Cu2NbBiO6 (R-3)

This crystal was built from LiNbO3 (R-3c) by making a 1 + 1 superlattice of Nb and Bi (0001) planes, then replacing Li by Cu.

Quantum ESPRESSO relaxed the cell in PBE, with GBRV 1.5 ultrasoft PBE pseudopotentials, cutoffs of 45 Ry for the orbitals and 360 Ry for the density, and Gaussian smearing of 0.1 eV. A copy was also relaxed with the machine-learned potential SevenNet-l3i5.

Computing times, on virtual CPUs of a shared server
Method | k-points | One run
PBE (Quantum ESPRESSO) | 8×8×8 | 3.2 min on 16 CPUs
SevenNet-l3i5 | n/a | 1.5 s on 1 CPU
One run is the wall time to compute the 10-atom cell from scratch, at fixed geometry with those k-points, plus any analysis of its bands, orbitals and charges, which differs between methods.

A machine-learned potential finds that this structure, once disturbed, distorts and gains at least 32 meV per atom. The density of states is a broadened average over interpolated bands, and can be 20% or more from the value at the Fermi level itself. PBE often misses the gap of magnetic compounds like this one. Bulk Cu2NbBiO6 was computed with parallel spins. At its relaxed geometry under PBE, one antiparallel start ends about 50 meV per magnetic atom higher, and no other order was tried.

Trigonal, R-3 (No. 148, hexagonal axes), with a = 5.427 Å, c = 15.465 Å
Cu 6c (0, 0, 0.2366)
O 18f (0.0304, 0.3665, 0.0911)
Bi 3a (0, 0, 0)
Nb 3b (0, 0, 1/2)

Property | PBE | SevenNet-l3i5
Formation energy (eV/atom) | −1.315 | −1.308
Spin moment per atom (μB) | 0.20 | n/a
Volume per atom (Å³) | 13.15 | 13.07
Bulk modulus (GPa) | n/a | 122
Density of states at E_F (states/eV per atom) | 0.65 | n/a

It has no band gap in PBE, and the states at the Fermi level are mainly Cu d and O p.

At 0 K, SevenNet-l3i5 finds a vibration that is very soft or unstable.